Relaxed structures: NbTiN2

Films of NbTiN2 with (10-10) faces were cut to different thicknesses. Each has the bulk's composition, and bare surfaces. The in-plane lattice was held at the bulk's, and all atoms relaxed.

NbTiN2 (P-3m1), relaxed in PBEsol (VASP):
{"group": "P-3m1", "cell": {"a": 2.91, "c": 5.526}, "sites": [["N", "2d", "1/3", "2/3", 0.7372], ["Nb", "1a", 0, 0, 0], ["Ti", "1b", 0, 0, 0.5]]}

The (10-10) surface of NbTiN2 (P-3m1), 5.0 Å film, relaxed in PBEsol (VASP):
8
Lattice="2.91 0 0 0 5.526 0 0 0 17.2001" pbc="T T F"
N 0 4.023 6.748
Ti 1.455 2.837 7.322
Nb 1.455 5.425 7.403
N 0 1.432 8.147
N 1.455 4.094 9.053
Nb 0 0.101 9.797
Ti 0 2.689 9.878
N 1.455 1.503 10.453

The (10-10) surface of NbTiN2 (P-3m1), 7.6 Å film, relaxed in PBEsol (VASP):
12
Lattice="2.91 0 0 0 5.526 0 0 0 19.7201" pbc="T T F"
N 0 4.032 6.743
Ti 1.455 2.811 7.324
Nb 1.455 5.411 7.356
N 0 1.409 8.172
N 1.455 4.058 9.02
Nb 0 0 9.86
Ti 0 2.763 9.86
N 1.455 1.468 10.7
N 0 4.117 11.548
Nb 1.455 0.115 12.364
Ti 1.455 2.715 12.397
N 0 1.494 12.977

The (10-10) surface of NbTiN2 (P-3m1), 10.1 Å film, relaxed in PBEsol (VASP):
16
Lattice="2.91 0 0 0 5.526 0 0 0 22.2401" pbc="T T F"
N 0 4.027 6.731
Ti 1.455 2.812 7.328
Nb 1.455 5.416 7.387
N 0 1.424 8.134
N 1.455 4.049 9.017
Nb 0 0.007 9.804
Ti 0 2.743 9.893
N 1.455 1.436 10.723
N 0 4.09 11.517
Ti 1.455 2.783 12.347
Nb 1.455 5.519 12.436
N 0 1.477 13.223
N 1.455 4.102 14.107
Nb 0 0.11 14.853
Ti 0 2.714 14.912
N 1.455 1.499 15.509
